Relaxed structures: ScVO4

In ScVO4, one V atom in 8 was replaced by Nb or W. All runs used one cell of 48 atoms, in which the atoms and the lattice relaxed.

Nb substituting for V in ScVO4 (I41/a), 1 in 8, relaxed in r2SCAN:
{"group": "I-4", "cell": {"a": 6.896, "c": 21.199}, "sites": [["Nb", "2d", 0, 0.5, 0.75], ["O", "8g", 0.038, 0.7006, 0.917], ["O", "8g", 0.0383, 0.2125, 0.668], ["O", "8g", 0.0387, 0.7031, 0.4166], ["O", "8g", 0.0421, 0.2048, 0.1647], ["O", "8g", 0.0469, 0.2885, 0.2912], ["O", "8g", 0.0482, 0.7894, 0.5415], ["O", "8g", 0.0489, 0.7888, 0.041], ["O", "8g", 0.0575, 0.2713, 0.793], ["Sc", "4e", 0, 0, 0.2491], ["Sc", "4f", 0, 0.5, 0.5004], ["Sc", "8g", 0.2466, 0.7504, 0.1249], ["V", "2a", 0, 0, 0], ["V", "2b", 0, 0, 0.5], ["V", "2c", 0, 0.5, 0.25], ["V", "8g", 0.2483, 0.2502, 0.624]]}

Nb substituting for V in ScVO4 (I41/a), 1 in 8, relaxed in PBEsol:
{"group": "I-4", "cell": {"a": 6.874, "c": 21.057}, "sites": [["Nb", "2d", 0, 0.5, 0.75], ["O", "8g", 0.0374, 0.7005, 0.9173], ["O", "8g", 0.0375, 0.2129, 0.6685], ["O", "8g", 0.0383, 0.7029, 0.4169], ["O", "8g", 0.0414, 0.2045, 0.1651], ["O", "8g", 0.0469, 0.2878, 0.2915], ["O", "8g", 0.0484, 0.7888, 0.5419], ["O", "8g", 0.0492, 0.7881, 0.0414], ["O", "8g", 0.0576, 0.2708, 0.7934], ["Sc", "4e", 0, 0, 0.249], ["Sc", "4f", 0, 0.5, 0.5004], ["Sc", "8g", 0.2467, 0.7503, 0.1248], ["V", "2a", 0, 0, 0], ["V", "2b", 0, 0, 0.5], ["V", "2c", 0, 0.5, 0.25], ["V", "8g", 0.2482, 0.2504, 0.6241]]}

Nb substituting for V in ScVO4 (I41/a), 1 in 8, relaxed in HSE06:
{"group": "I-4", "cell": {"a": 6.877, "c": 21.242}, "sites": [["Nb", "2d", 0, 0.5, 0.75], ["O", "8g", 0.0394, 0.6997, 0.9165], ["O", "8g", 0.0394, 0.2119, 0.6677], ["O", "8g", 0.0401, 0.7026, 0.416], ["O", "8g", 0.0433, 0.2038, 0.1642], ["O", "8g", 0.0475, 0.2899, 0.2907], ["O", "8g", 0.049, 0.7907, 0.541], ["O", "8g", 0.0496, 0.7901, 0.0406], ["O", "8g", 0.0582, 0.2721, 0.7926], ["Sc", "4e", 0, 0, 0.249], ["Sc", "4f", 0, 0.5, 0.5005], ["Sc", "8g", 0.2465, 0.7507, 0.125], ["V", "2a", 0, 0, 0], ["V", "2b", 0, 0, 0.5], ["V", "2c", 0, 0.5, 0.25], ["V", "8g", 0.2483, 0.2503, 0.6241]]}

W substituting for V in ScVO4 (I41/a), 1 in 8, spin-polarized, relaxed in r2SCAN:
{"group": "I-4", "cell": {"a": 6.898, "c": 21.172}, "sites": [["O", "8g", 0.0358, 0.7024, 0.9161], ["O", "8g", 0.0399, 0.2036, 0.1654], ["O", "8g", 0.0404, 0.2165, 0.6679], ["O", "8g", 0.0404, 0.7018, 0.4174], ["O", "8g", 0.0477, 0.7902, 0.542], ["O", "8g", 0.0484, 0.7881, 0.0408], ["O", "8g", 0.0506, 0.2802, 0.7921], ["O", "8g", 0.0538, 0.2778, 0.2916], ["Sc", "4e", 0, 0, 0.2531], ["Sc", "4f", 0, 0.5, 0.5015], ["Sc", "8g", 0.2407, 0.2533, 0.3749], ["V", "2a", 0, 0, 0], ["V", "2b", 0, 0, 0.5], ["V", "2c", 0, 0.5, 0.25], ["V", "8g", 0.2479, 0.2483, 0.1239], ["W", "2d", 0, 0.5, 0.75]]}

W substituting for V in ScVO4 (I41/a), 1 in 8, spin-polarized, relaxed in PBEsol:
{"group": "I-4", "cell": {"a": 6.869, "c": 21.043}, "sites": [["O", "8g", 0.0342, 0.7017, 0.9164], ["O", "8g", 0.0374, 0.7023, 0.4169], ["O", "8g", 0.0379, 0.2149, 0.6691], ["O", "8g", 0.0392, 0.2013, 0.1659], ["O", "8g", 0.0467, 0.7883, 0.5422], ["O", "8g", 0.0477, 0.786, 0.0412], ["O", "8g", 0.0492, 0.286, 0.2916], ["O", "8g", 0.0534, 0.2783, 0.7923], ["Sc", "4e", 0, 0, 0.2516], ["Sc", "4f", 0, 0.5, 0.5009], ["Sc", "8g", 0.246, 0.746, 0.1231], ["V", "2a", 0, 0, 0], ["V", "2b", 0, 0, 0.5], ["V", "2c", 0, 0.5, 0.25], ["V", "8g", 0.2488, 0.7508, 0.876], ["W", "2d", 0, 0.5, 0.75]]}

W substituting for V in ScVO4 (I41/a), 1 in 8, spin-polarized, relaxed in HSE06:
{"group": "I-4", "cell": {"a": 6.881, "c": 21.209}, "sites": [["O", "8g", 0.0377, 0.7018, 0.9157], ["O", "8g", 0.0411, 0.2032, 0.1649], ["O", "8g", 0.0412, 0.2165, 0.6676], ["O", "8g", 0.0424, 0.7012, 0.417], ["O", "8g", 0.0488, 0.7917, 0.5415], ["O", "8g", 0.0496, 0.7894, 0.0404], ["O", "8g", 0.0508, 0.2807, 0.7918], ["O", "8g", 0.055, 0.2779, 0.2915], ["Sc", "4e", 0, 0, 0.2538], ["Sc", "4f", 0, 0.5, 0.5015], ["Sc", "8g", 0.2398, 0.2535, 0.3747], ["V", "2a", 0, 0, 0], ["V", "2b", 0, 0, 0.5], ["V", "2c", 0, 0.5, 0.25], ["V", "8g", 0.2478, 0.2479, 0.1241], ["W", "2d", 0, 0.5, 0.75]]}
